Relaxed structures from a DFT study of interstitial Ta in MoSi2 (P6222)

They can include metastable forms and reference structures, such as a clean host or a free molecule. Learned potentials proposed many of the starting structures, and made any amorphous part.

A periodic cell (Mo24Si48Ta, charge +3), relaxed in r2SCAN:
73
Lattice="0 -7.9397 -6.5772 0 -7.9397 6.5772 -9.1679 0 -6.5772" pbc="T T T"
Ta -8.467 -8.848 -11.757
Si -7.104 -8.029 -10.063
Mo -5.771 -6.003 -8.761
Si -8.003 -4.579 -8.801
Mo -8.017 -9.886 -8.743
Si -5.575 -8.673 -8.545
Si -8.216 -7.092 -8.438
Si -9.116 -14.602 -6.612
Si -6.882 -13.188 -6.635
Si -6.88 -10.604 -6.591
Mo -2.307 -7.995 -6.594
Si -4.583 -6.65 -6.579
Si -6.908 -5.237 -6.576
Mo -4.615 -3.971 -6.572
Si -6.888 -2.609 -6.617
Si -4.562 -9.269 -6.493
Mo -6.89 -7.921 -6.512
Mo -8.025 -13.882 -4.396
Si -5.784 -12.536 -4.376
Si -8.024 -11.26 -4.437
Mo -5.739 -9.94 -4.406
Si -8.068 -8.578 -4.407
Si -3.486 -8.616 -4.355
Si -5.71 -7.276 -4.4
Mo -3.42 -5.973 -4.417
Mo -8.06 -5.914 -4.377
Si -5.781 -4.584 -4.417
Si -1.17 -4.636 -4.424
Si -3.426 -3.327 -4.416
Mo -5.742 -1.934 -4.403
Si -3.513 -11.294 -4.344
Mo -1.361 -10.031 -4.311
Si -1.208 -7.262 -4.34
Si -8.027 -3.355 -4.337
Mo -8.036 -9.956 -2.304
Si -5.68 -8.592 -2.273
Mo -5.715 -5.909 -2.274
Si -1.214 -3.342 -2.258
Si -3.494 -15.224 -2.191
Mo -1.183 -13.926 -2.18
Si -3.442 -12.581 -2.173
Si -5.769 -11.256 -2.192
Si -1.221 -11.277 -2.163
Mo -3.48 -9.939 -2.157
Si -1.128 -8.595 -2.203
Si -8.069 -7.291 -2.246
Si -3.446 -7.31 -2.241
Mo -1.168 -5.921 -2.186
Si -8.015 -4.606 -2.186
Si -3.448 -4.615 -2.233
Si -5.759 -3.331 -2.219
Mo -3.468 -2.005 -2.233
Si -0.419 -1.573 -0.496
Mo -6.766 -7.85 -0.177
Si -4.484 -6.562 -0.174
Si -2.308 -13.217 -0.01
Mo -0.011 -11.912 -0.019
Si -2.304 -10.615 -0.013
Si -4.582 -9.22 -0.046
Si -0.025 -9.221 -0.006
Mo -2.297 -7.919 -0.018
Si -2.321 -5.244 -0.01
Mo -4.611 -3.978 -0.019
Mo -0.027 -3.936 0.002
Si -0.095 -6.555 0.13
Si -2.419 -2.734 0.05
Si -5.515 -7.129 1.872
Mo -1.177 -9.918 2.147
Si -3.456 -8.6 2.161
Si -1.18 -7.26 2.169
Mo -3.446 -5.951 2.187
Si -1.208 -4.624 2.232
Si -1.246 -8.518 4.21

A periodic cell (Mo24Si48Ta, charge +1), relaxed in r2SCAN:
73
Lattice="0 -7.9397 -6.5772 0 -7.9397 6.5772 -9.1679 0 -6.5772" pbc="T T T"
Si -8.093 -8.603 -10.965
Mo -8.045 -9.913 -8.804
Si -8.051 -7.289 -8.768
Mo -5.741 -5.989 -8.75
Si -5.699 -8.662 -8.695
Si -8.054 -4.615 -8.727
Si -7.13 -13.155 -6.773
Si -6.865 -10.573 -6.612
Si -9.153 -9.237 -6.589
Si -4.57 -9.198 -6.593
Mo -6.87 -7.936 -6.578
Mo -2.279 -7.931 -6.559
Si -4.567 -6.643 -6.574
Si -6.887 -5.279 -6.591
Mo -9.163 -3.968 -6.57
Mo -4.566 -3.991 -6.548
Si -6.919 -2.658 -6.526
Ta -5.225 -13.556 -5.459
Si -8.154 -11.128 -4.47
Mo -8.059 -13.88 -4.391
Si -3.528 -11.371 -4.424
Mo -5.756 -9.873 -4.404
Mo -1.151 -9.923 -4.397
Si -8.027 -8.556 -4.377
Si -3.456 -8.645 -4.438
Si -5.713 -7.269 -4.394
Si -1.131 -7.284 -4.379
Mo -8.01 -5.951 -4.409
Mo -3.43 -5.944 -4.406
Si -5.748 -4.643 -4.4
Si -1.153 -4.617 -4.388
Si -8.026 -3.321 -4.398
Si -3.401 -3.318 -4.375
Mo -5.732 -2.036 -4.367
Si -5.788 -15.46 -4.197
Si -6.224 -12.213 -3.848
Si -3.288 -7.337 -2.384
Si -8.074 -4.597 -2.283
Si -5.829 -3.329 -2.255
Si -3.391 -12.566 -2.166
Si -1.195 -11.263 -2.228
Mo -8.008 -9.907 -2.176
Mo -3.443 -9.946 -2.232
Si -5.731 -8.574 -2.238
Si -1.087 -8.614 -2.193
Si -8.044 -7.275 -2.172
Mo -5.767 -5.957 -2.212
Mo -1.143 -5.947 -2.185
Si -3.378 -4.608 -2.23
Si -1.173 -3.303 -2.178
Mo -3.379 -1.945 -2.232
Si -3.45 -15.294 -2.137
Mo -1.074 -13.9 -2.144
Si -5.686 -11.069 -1.982
Si -4.494 -7.142 -0.465
Mo -4.547 -3.733 -0.25
Si -0.013 -14.613 0.017
Si -2.286 -13.211 -0.007
Mo -0.033 -11.863 -0.029
Si -2.265 -10.613 -0.015
Mo -6.866 -7.962 0.045
Mo -2.261 -7.995 -0.014
Si -0.001 -6.636 0.002
Si -2.428 -5.292 0.024
Si -2.282 -2.667 0.011
Si -0.011 -1.301 -0.015
Si -4.553 -9.4 0.071
Mo -1.134 -9.922 2.18
Si -3.412 -8.594 2.214
Si -1.064 -7.307 2.216
Si -1.16 -4.635 2.169
Mo -3.221 -6.049 2.407
Si -1.117 -8.589 4.389

A periodic cell (Mo24Si48Ta, charge -1), relaxed in r2SCAN:
73
Lattice="0 -7.9397 -6.5772 0 -7.9397 6.5772 -9.1679 0 -6.5772" pbc="T T T"
Ta -8.54 -8.947 -11.846
Si -7.188 -8.091 -10.202
Mo -5.763 -5.995 -8.758
Si -8.003 -4.587 -8.805
Mo -7.99 -9.891 -8.72
Si -5.617 -8.648 -8.589
Si -8.179 -7.105 -8.494
Si -9.142 -14.671 -6.577
Si -6.875 -13.22 -6.625
Si -6.869 -10.617 -6.58
Mo -2.345 -7.952 -6.633
Si -4.59 -6.637 -6.572
Si -6.9 -5.222 -6.575
Mo -4.605 -3.994 -6.562
Si -6.915 -2.584 -6.605
Si -4.569 -9.243 -6.517
Mo -6.893 -7.912 -6.514
Mo -7.998 -13.851 -4.377
Si -5.782 -12.519 -4.376
Si -8.017 -11.266 -4.43
Mo -5.724 -9.931 -4.406
Si -8.076 -8.562 -4.394
Si -3.455 -8.63 -4.367
Si -5.696 -7.285 -4.393
Mo -3.417 -5.978 -4.399
Mo -8.058 -5.922 -4.366
Si -5.782 -4.58 -4.409
Si -1.168 -4.646 -4.424
Si -3.435 -3.33 -4.404
Mo -5.72 -1.976 -4.369
Si -3.507 -11.28 -4.313
Si -1.152 -7.33 -4.346
Si -8.005 -3.328 -4.344
Mo -1.38 -10.022 -4.195
Mo -8.021 -9.968 -2.322
Mo -5.692 -5.904 -2.283
Si -1.219 -3.345 -2.272
Si -3.519 -15.206 -2.197
Mo -1.158 -13.911 -2.19
Si -3.441 -12.584 -2.157
Si -5.776 -11.249 -2.167
Si -5.675 -8.592 -2.247
Si -1.135 -8.598 -2.181
Si -8.052 -7.283 -2.211
Si -3.454 -7.32 -2.243
Mo -1.179 -5.938 -2.197
Si -8.007 -4.613 -2.176
Si -3.438 -4.619 -2.228
Si -5.754 -3.335 -2.214
Mo -3.469 -1.998 -2.23
Si -1.213 -11.29 -2.129
Mo -3.52 -9.956 -2.114
Si -0.469 -1.554 -0.599
Mo -6.71 -7.833 -0.179
Si -4.492 -6.568 -0.172
Si -2.297 -13.238 -0.002
Mo -0.007 -11.916 -0.008
Si -2.314 -10.63 0.002
Si -4.599 -9.198 -0.029
Si -0.018 -9.222 -0.003
Mo -2.282 -7.909 -0.017
Si -2.306 -5.232 -0.011
Mo -4.604 -3.968 -0.021
Mo -0.01 -3.95 -0.043
Si -0.063 -6.552 0.095
Si -2.419 -2.701 0.101
Si -5.523 -7.082 1.902
Mo -1.197 -9.916 2.135
Si -1.159 -7.237 2.144
Si -3.475 -8.594 2.161
Mo -3.442 -5.931 2.202
Si -1.201 -4.588 2.23
Si -1.289 -8.485 4.167

A periodic cell (Mo24Si48Ta, atomic moments summing to 0.8 μB), relaxed in r2SCAN:
73
Lattice="0 -7.9397 -6.5772 0 -7.9397 6.5772 -9.1679 0 -6.5772" pbc="T T T"
Ta -8.552 -8.915 -11.833
Si -7.179 -8.075 -10.178
Mo -5.755 -5.991 -8.751
Si -7.998 -4.585 -8.804
Mo -7.996 -9.885 -8.729
Si -5.609 -8.644 -8.59
Si -8.175 -7.099 -8.481
Si -9.121 -14.636 -6.591
Si -6.866 -13.213 -6.63
Si -6.872 -10.613 -6.586
Mo -2.323 -7.978 -6.613
Si -4.582 -6.643 -6.57
Si -6.897 -5.221 -6.578
Mo -4.605 -3.987 -6.562
Si -6.926 -2.579 -6.602
Si -4.572 -9.25 -6.517
Mo -6.889 -7.914 -6.514
Mo -7.977 -13.849 -4.386
Si -5.78 -12.52 -4.373
Si -8.013 -11.264 -4.432
Mo -5.728 -9.933 -4.408
Si -8.073 -8.566 -4.401
Si -3.469 -8.628 -4.357
Si -5.696 -7.281 -4.394
Mo -3.411 -5.982 -4.402
Mo -8.057 -5.914 -4.375
Si -5.779 -4.579 -4.415
Si -1.163 -4.65 -4.426
Si -3.429 -3.329 -4.406
Mo -5.73 -1.95 -4.383
Si -3.519 -11.284 -4.317
Si -1.16 -7.323 -4.333
Si -8.024 -3.34 -4.343
Mo -1.396 -10.032 -4.212
Mo -8.023 -9.96 -2.319
Si -5.674 -8.587 -2.252
Mo -5.699 -5.899 -2.284
Si -1.216 -3.35 -2.276
Si -3.507 -15.217 -2.187
Mo -1.168 -13.92 -2.182
Si -3.446 -12.585 -2.158
Si -5.771 -11.245 -2.165
Si -1.141 -8.6 -2.187
Si -8.053 -7.283 -2.226
Si -3.454 -7.315 -2.24
Mo -1.173 -5.937 -2.196
Si -8.005 -4.606 -2.178
Si -3.44 -4.617 -2.23
Si -5.754 -3.329 -2.217
Mo -3.467 -2 -2.231
Si -1.222 -11.293 -2.13
Mo -3.516 -9.951 -2.124
Si -0.466 -1.593 -0.581
Mo -6.722 -7.832 -0.175
Si -4.498 -6.564 -0.171
Si -2.304 -13.229 -0.002
Mo -0.008 -11.917 -0.011
Si -2.315 -10.623 0
Si -4.597 -9.201 -0.036
Si -0.02 -9.219 -0.008
Mo -2.29 -7.91 -0.016
Si -2.311 -5.241 -0.013
Mo -4.607 -3.971 -0.02
Mo -0.013 -3.963 -0.038
Si -0.07 -6.558 0.099
Si -2.425 -2.72 0.095
Si -5.524 -7.086 1.901
Mo -1.189 -9.918 2.138
Si -3.467 -8.596 2.162
Si -1.164 -7.242 2.151
Mo -3.441 -5.943 2.2
Si -1.207 -4.599 2.23
Si -1.272 -8.495 4.179

A periodic cell (Mo24Si48Ta, charge +2, atomic moments summing to 0.8 μB), relaxed in r2SCAN:
73
Lattice="0 -7.9397 -6.5772 0 -7.9397 6.5772 -9.1679 0 -6.5772" pbc="T T T"
Ta -8.517 -8.847 -11.751
Si -7.121 -8.032 -10.086
Mo -5.766 -6.001 -8.753
Si -8.002 -4.58 -8.805
Mo -8.013 -9.883 -8.743
Si -5.582 -8.666 -8.556
Si -8.208 -7.086 -8.446
Si -9.106 -14.605 -6.607
Si -6.871 -13.195 -6.639
Si -6.877 -10.606 -6.591
Mo -2.303 -7.999 -6.595
Si -4.579 -6.651 -6.575
Si -6.905 -5.229 -6.579
Mo -4.612 -3.978 -6.569
Si -6.917 -2.582 -6.607
Si -4.562 -9.265 -6.498
Mo -6.889 -7.919 -6.512
Mo -7.985 -13.857 -4.401
Si -5.78 -12.528 -4.374
Si -8.017 -11.261 -4.438
Mo -5.734 -9.937 -4.409
Si -8.069 -8.576 -4.408
Si -3.478 -8.623 -4.352
Si -5.705 -7.275 -4.398
Mo -3.412 -5.978 -4.415
Mo -8.06 -5.914 -4.378
Si -5.78 -4.582 -4.422
Si -1.162 -4.642 -4.425
Si -3.427 -3.328 -4.415
Mo -5.747 -1.93 -4.399
Si -3.516 -11.291 -4.339
Mo -1.373 -10.039 -4.282
Si -1.188 -7.285 -4.327
Si -8.035 -3.353 -4.339
Mo -8.033 -9.957 -2.313
Si -5.675 -8.585 -2.268
Mo -5.706 -5.898 -2.283
Si -1.215 -3.345 -2.263
Si -3.493 -15.226 -2.189
Mo -1.179 -13.929 -2.179
Si -3.447 -12.585 -2.169
Si -5.773 -11.251 -2.179
Si -1.228 -11.286 -2.152
Si -1.137 -8.603 -2.204
Si -8.063 -7.291 -2.243
Si -3.448 -7.314 -2.241
Mo -1.174 -5.927 -2.188
Si -8.011 -4.605 -2.184
Si -3.445 -4.616 -2.235
Si -5.757 -3.328 -2.221
Mo -3.469 -2.004 -2.232
Mo -3.499 -9.946 -2.146
Si -0.412 -1.586 -0.509
Mo -6.755 -7.847 -0.181
Si -4.491 -6.561 -0.177
Si -2.308 -13.22 -0.009
Mo -0.01 -11.912 -0.019
Si -2.311 -10.615 -0.01
Si -4.592 -9.216 -0.045
Si -0.026 -9.22 -0.01
Mo -2.296 -7.919 -0.017
Si -2.322 -5.246 -0.012
Mo -4.61 -3.976 -0.021
Mo -0.025 -3.953 -0.011
Si -0.093 -6.559 0.125
Si -2.413 -2.735 0.056
Si -5.525 -7.115 1.871
Mo -1.182 -9.919 2.143
Si -3.463 -8.599 2.161
Si -1.179 -7.261 2.168
Mo -3.447 -5.953 2.19
Si -1.211 -4.62 2.229
Si -1.242 -8.52 4.209

A periodic cell (Mo24Si48Ta, charge +3), relaxed in r2SCAN:
73
Lattice="0 -7.9397 -6.5772 0 -7.9397 6.5772 -9.1679 0 -6.5772" pbc="T T T"
Si -8.15 -8.581 -11.086
Si -6.537 -8.296 -9.373
Mo -8.121 -9.945 -8.773
Mo -5.732 -5.914 -8.828
Si -7.981 -4.553 -8.766
Si -8.288 -7.131 -8.627
Si -4.949 -8.294 -8.008
Si -9.117 -14.528 -6.551
Si -6.874 -13.158 -6.561
Si -6.858 -10.546 -6.586
Mo -6.973 -7.91 -6.584
Si -6.88 -5.236 -6.571
Mo -9.146 -3.946 -6.55
Si -6.864 -2.65 -6.563
Si -9.162 -1.292 -6.61
Mo -9.154 -11.879 -6.533
Mo -4.572 -11.876 -6.522
Mo -2.182 -7.906 -6.527
Ta -4.523 -6.531 -6.408
Si -4.302 -9.425 -6.247
Si -5.628 -15.085 -4.55
Mo -8.028 -13.868 -4.35
Si -5.772 -12.493 -4.363
Si -7.997 -11.212 -4.38
Mo -1.151 -9.887 -4.375
Si -8.025 -8.559 -4.361
Si -5.733 -4.617 -4.352
Si -8.006 -3.321 -4.375
Mo -5.748 -1.966 -4.419
Si -3.395 -11.238 -4.326
Mo -5.725 -9.904 -4.34
Si -3.401 -8.471 -4.286
Si -5.798 -7.265 -4.289
Si -1.104 -7.234 -4.326
Mo -8.021 -5.919 -4.34
Si -1.129 -4.57 -4.34
Si -3.388 -3.255 -4.338
Mo -3.38 -5.873 -4.232
Si -3.2 -15.104 -2.242
Mo -1.098 -13.84 -2.18
Si -5.753 -11.207 -2.166
Si -1.185 -11.227 -2.162
Mo -8.004 -9.887 -2.166
Mo -3.435 -9.889 -2.164
Si -1.172 -8.587 -2.151
Si -5.692 -8.548 -2.154
Si -8.027 -7.248 -2.165
Mo -5.705 -5.895 -2.156
Si -7.971 -4.575 -2.164
Si -1.131 -3.28 -2.175
Si -5.734 -3.233 -2.172
Mo -3.361 -1.97 -2.165
Si -3.418 -12.546 -2.144
Si -3.452 -7.257 -2.133
Mo -1.166 -5.895 -2.137
Si -3.405 -4.547 -2.128
Si -2.226 -13.152 0.049
Mo -4.571 -11.827 0.032
Si -2.269 -10.566 0.035
Si -4.578 -9.174 0.014
Si -0.031 -9.214 0.034
Mo -6.865 -7.887 0.005
Mo -2.297 -7.901 0.047
Si -4.524 -6.582 -0.034
Si -2.289 -5.227 0.043
Si -2.193 -2.686 0.013
Si -0.041 -6.592 0.106
Mo -1.123 -9.883 2.224
Si -3.445 -8.569 2.225
Si -1.117 -7.266 2.229
Mo -3.423 -5.912 2.2
Si -1.145 -4.573 2.225
Si -1.062 -8.564 4.407

A periodic cell (Mo24Si48Ta, charge +2, atomic moments summing to 0.8 μB), relaxed in r2SCAN:
73
Lattice="0 -7.9397 -6.5772 0 -7.9397 6.5772 -9.1679 0 -6.5772" pbc="T T T"
Si -7.987 -8.595 -10.941
Mo -7.995 -9.936 -8.78
Si -5.694 -8.582 -8.782
Mo -5.76 -5.947 -8.783
Si -8.049 -4.659 -8.753
Si -8.035 -7.316 -8.745
Si -8.996 -14.666 -6.814
Si -6.831 -13.204 -6.601
Mo -9.159 -11.937 -6.621
Si -6.838 -10.605 -6.619
Si -9.123 -9.247 -6.573
Si -4.597 -9.201 -6.597
Mo -6.841 -7.935 -6.579
Mo -2.246 -7.861 -6.564
Si -4.604 -6.638 -6.573
Si -6.878 -5.246 -6.581
Si -6.862 -2.651 -6.573
Si -9.107 -6.666 -6.53
Mo -9.123 -3.936 -6.492
Si -9.147 -1.275 -6.523
Si -1.155 -5.7 -5.286
Mo -8.009 -13.925 -4.451
Si -7.957 -11.236 -4.453
Si -5.697 -15.222 -4.404
Si -5.766 -12.555 -4.4
Si -3.462 -11.241 -4.381
Mo -5.736 -9.921 -4.404
Mo -1.151 -9.946 -4.374
Si -8.033 -8.554 -4.428
Si -3.486 -8.582 -4.384
Si -5.704 -7.279 -4.379
Mo -3.441 -5.965 -4.41
Mo -7.976 -5.933 -4.398
Si -5.713 -4.616 -4.388
Si -7.963 -3.323 -4.373
Si -3.43 -3.281 -4.436
Mo -5.69 -1.982 -4.388
Si -1.134 -7.554 -4.102
Ta -1.086 -4.132 -3.591
Mo -1.141 -13.859 -2.251
Si -3.524 -12.504 -2.329
Si -7.946 -7.3 -2.299
Si -3.492 -15.196 -2.201
Si -5.816 -11.255 -2.205
Si -1.183 -11.282 -2.206
Mo -8.037 -9.913 -2.204
Mo -3.447 -9.93 -2.2
Si -5.688 -8.601 -2.199
Si -3.451 -7.299 -2.17
Mo -5.699 -5.947 -2.196
Si -7.965 -4.615 -2.207
Si -3.316 -4.625 -2.192
Si -5.706 -3.326 -2.209
Mo -3.415 -1.929 -2.169
Si -1.12 -8.719 -2.053
Mo -1.127 -6.109 -2.031
Si -1.138 -2.788 -1.727
Si -2.536 -13.149 -0.325
Mo -4.599 -11.884 -0.032
Si -2.261 -10.599 0.015
Si -4.564 -9.228 -0.007
Mo -6.852 -7.956 -0.004
Mo -2.304 -7.94 0.001
Si -4.554 -6.643 -0.011
Si -2.291 -5.265 0.009
Mo -4.564 -3.958 -0.018
Si -2.399 -2.609 0.15
Mo -1.138 -9.682 2.124
Si -1.126 -7.204 2.148
Si -3.442 -8.55 2.185
Mo -3.451 -5.93 2.168
Si -1.171 -4.606 2.184
Si -1.123 -8.419 4.316

A periodic cell (Mo24Si48Ta, charge +2, atomic moments summing to 0.8 μB), relaxed in r2SCAN:
73
Lattice="0 -7.9397 -6.5772 0 -7.9397 6.5772 -9.1679 0 -6.5772" pbc="T T T"
Si -8.068 -8.601 -10.92
Mo -8.062 -9.924 -8.745
Si -5.742 -8.602 -8.74
Si -8.087 -7.309 -8.732
Mo -5.745 -5.966 -8.726
Si -8.008 -4.671 -8.678
Mo -4.602 -11.911 -6.551
Si -6.844 -10.685 -6.641
Mo -6.875 -7.963 -6.586
Si -6.884 -2.672 -6.556
Si -6.89 -13.21 -6.501
Si -4.611 -9.249 -6.536
Si -4.624 -6.643 -6.505
Si -6.903 -5.266 -6.537
Mo -4.616 -3.971 -6.536
Si -9.155 -1.353 -6.515
Mo -2.356 -7.916 -6.393
Si -7.879 -9.303 -4.873
Si -3.431 -11.258 -4.356
Mo -5.679 -9.99 -4.362
Mo -8.048 -5.865 -4.382
Si -5.769 -4.629 -4.362
Si -1.226 -4.644 -4.362
Si -3.465 -3.351 -4.36
Si -8.023 -3.287 -4.376
Mo -5.759 -1.99 -4.358
Si -5.724 -15.238 -4.333
Mo -8.044 -13.929 -4.33
Si -5.737 -12.585 -4.334
Si -8.046 -11.492 -4.284
Mo -1.174 -9.918 -4.344
Si -3.524 -8.585 -4.305
Si -5.803 -7.308 -4.338
Si -1.155 -7.292 -4.303
Mo -3.496 -5.951 -4.331
Si -8.695 -7.998 -3.449
Si -1.212 -11.24 -2.156
Mo -7.996 -10.02 -2.189
Si -5.756 -8.6 -2.163
Si -1.188 -8.576 -2.197
Mo -1.169 -5.959 -2.161
Si -3.43 -4.638 -2.151
Si -8.035 -4.507 -2.192
Si -1.179 -3.36 -2.174
Si -5.766 -3.349 -2.205
Mo -3.555 -2.042 -2.172
Si -3.535 -15.179 -2.12
Mo -1.234 -13.829 -2.137
Si -3.461 -12.543 -2.148
Si -5.764 -11.287 -2.146
Mo -3.464 -9.924 -2.145
Si -3.506 -7.292 -2.145
Mo -5.725 -5.954 -2.138
Si -7.958 -6.86 -1.781
Si -0.137 -9.242 -0.117
Mo -0.015 -11.955 0.034
Si -2.333 -10.652 0.028
Si -4.611 -9.236 0.035
Mo -2.316 -7.935 0.029
Si -4.588 -6.649 0.04
Si -0.007 -6.643 0.046
Si -2.313 -5.24 0.021
Mo -0.022 -3.973 0.045
Si -2.281 -2.638 0.029
Si -0.112 -14.601 0.128
Si -2.357 -13.202 0.053
Mo -6.857 -7.941 0.093
Mo -1.161 -9.968 2.131
Si -3.464 -8.598 2.244
Si -1.349 -7.139 2.154
Mo -3.49 -5.924 2.209
Si -1.187 -4.571 2.228
Ta -1.355 -8.664 4.505

A periodic cell (Mo24Si48Ta, charge +1), relaxed in r2SCAN:
73
Lattice="0 -7.9397 -6.5772 0 -7.9397 6.5772 -9.1679 0 -6.5772" pbc="T T T"
Si -8.091 -8.555 -11.004
Mo -8.082 -9.926 -8.779
Si -5.675 -8.723 -8.814
Si -8.019 -7.312 -8.794
Mo -5.749 -5.963 -8.796
Si -8.014 -4.629 -8.781
Si -6.942 -5.313 -6.674
Si -6.925 -2.716 -6.668
Si -6.921 -13.247 -6.573
Si -4.589 -9.208 -6.555
Mo -6.873 -7.955 -6.581
Si -9.162 -6.675 -6.588
Si -4.579 -6.635 -6.605
Mo -4.616 -4.001 -6.62
Mo -2.264 -7.852 -6.529
Si -6.981 -10.482 -6.407
Si -2.914 -3.562 -4.918
Si -5.912 -4.801 -4.585
Mo -5.934 -1.85 -4.643
Si -5.721 -15.239 -4.391
Mo -8.018 -13.889 -4.381
Si -5.744 -12.578 -4.409
Si -8.002 -11.268 -4.356
Si -3.433 -11.275 -4.386
Mo -5.726 -9.918 -4.377
Mo -1.161 -9.919 -4.4
Si -8.051 -8.576 -4.379
Si -3.446 -8.58 -4.406
Si -5.702 -7.324 -4.394
Si -1.138 -7.274 -4.388
Mo -8.067 -5.984 -4.427
Mo -3.447 -5.963 -4.366
Si -8.04 -3.296 -4.429
Si -0.999 -4.68 -4.317
Ta -4.568 -3.349 -3.305
Si -1.187 -11.275 -2.253
Si -8.167 -4.691 -2.27
Si -3.473 -15.229 -2.217
Mo -1.169 -13.887 -2.235
Si -3.441 -12.577 -2.203
Si -5.764 -11.278 -2.224
Mo -8.032 -9.923 -2.212
Mo -3.457 -9.924 -2.238
Si -5.736 -8.584 -2.193
Si -1.126 -8.584 -2.219
Si -8.056 -7.27 -2.216
Si -3.491 -7.333 -2.21
Mo -5.75 -5.957 -2.238
Mo -1.112 -5.994 -2.169
Si -1.161 -3.298 -2.167
Si -3.271 -4.829 -2.015
Mo -3.252 -1.823 -1.961
Si -6.252 -3.533 -1.724
Si -2.178 -10.467 -0.205
Si -4.612 -9.21 -0.05
Mo -6.914 -7.854 -0.068
Si -0.002 -14.564 -0.014
Si -2.286 -13.253 -0.049
Mo -0.011 -11.92 -0.004
Si -0.011 -9.207 -0.009
Mo -2.312 -7.954 -0.009
Si -4.595 -6.638 -0.006
Mo -4.566 -3.996 0.013
Mo -0.004 -3.993 -0.007
Si -0.017 -1.273 -0.014
Si -2.251 -5.311 0.071
Si -2.242 -2.711 0.052
Mo -1.11 -9.927 2.182
Si -3.512 -8.74 2.216
Si -1.176 -7.315 2.188
Mo -3.442 -5.962 2.181
Si -1.168 -4.627 2.175
Si -1.084 -8.555 4.402

A periodic cell (Mo24Si48Ta, charge +1), relaxed in r2SCAN:
73
Lattice="0 -7.9397 -6.5772 0 -7.9397 6.5772 -9.1679 0 -6.5772" pbc="T T T"
Si -8.015 -8.621 -10.948
Mo -8.053 -9.966 -8.779
Si -5.698 -8.613 -8.776
Si -8.066 -7.329 -8.776
Mo -5.747 -5.955 -8.779
Si -8.003 -4.611 -8.755
Si -6.88 -10.649 -6.616
Si -4.596 -9.253 -6.617
Mo -6.87 -7.974 -6.624
Mo -2.369 -7.888 -6.573
Si -9.158 -6.683 -6.603
Si -4.609 -6.666 -6.6
Si -6.88 -5.253 -6.61
Mo -4.592 -3.979 -6.576
Mo -9.162 -3.919 -6.582
Si -6.831 -13.22 -6.543
Si -6.845 -2.676 -6.535
Si -9.138 -1.304 -6.49
Si -0.907 -6.133 -5.723
Si -8.046 -8.738 -4.567
Si -3.436 -11.24 -4.456
Si -5.675 -7.31 -4.455
Mo -7.994 -5.939 -4.516
Si -5.739 -12.576 -4.387
Si -7.973 -11.275 -4.364
Mo -5.728 -9.947 -4.42
Mo -1.163 -9.937 -4.392
Si -3.494 -8.621 -4.412
Mo -3.397 -5.959 -4.372
Si -5.723 -4.633 -4.389
Si -7.981 -3.354 -4.373
Si -3.436 -3.33 -4.371
Si -5.679 -15.242 -4.344
Mo -8.058 -13.892 -4.345
Mo -5.672 -2.064 -4.304
Si -1.175 -4.469 -4.175
Si -1.252 -7.505 -4.061
Si -7.566 -7.493 -2.734
Mo -1.296 -13.799 -2.371
Si -3.53 -12.516 -2.353
Si -3.479 -15.201 -2.236
Si -5.785 -11.268 -2.201
Si -1.188 -11.287 -2.246
Mo -7.982 -9.888 -2.204
Mo -3.437 -9.944 -2.211
Si -3.449 -7.296 -2.185
Mo -5.704 -5.99 -2.232
Si -8.063 -4.752 -2.21
Si -3.403 -4.61 -2.189
Si -5.795 -3.379 -2.191
Mo -3.401 -1.971 -2.192
Si -5.593 -8.678 -2.104
Si -1.14 -8.721 -2.075
Mo -1.151 -5.958 -2.133
Si -1.153 -3.224 -2.11
Ta -8.668 -6.941 -0.812
Si -2.547 -13.142 -0.299
Mo -0.029 -11.944 0.027
Si -2.277 -10.623 0.008
Si -0.014 -9.303 -0.033
Mo -2.275 -7.978 0.018
Si -4.559 -6.712 -0.001
Si -2.312 -5.254 -0.022
Mo -4.603 -3.974 -0.031
Si -2.287 -2.626 -0.01
Si -4.519 -9.314 0.06
Mo -6.673 -8.111 0.152
Mo -3.481 -5.945 2.119
Si -1.198 -4.592 2.111
Mo -1.12 -9.922 2.19
Si -3.444 -8.595 2.202
Si -1.121 -7.277 2.155
Si -1.134 -8.509 4.369
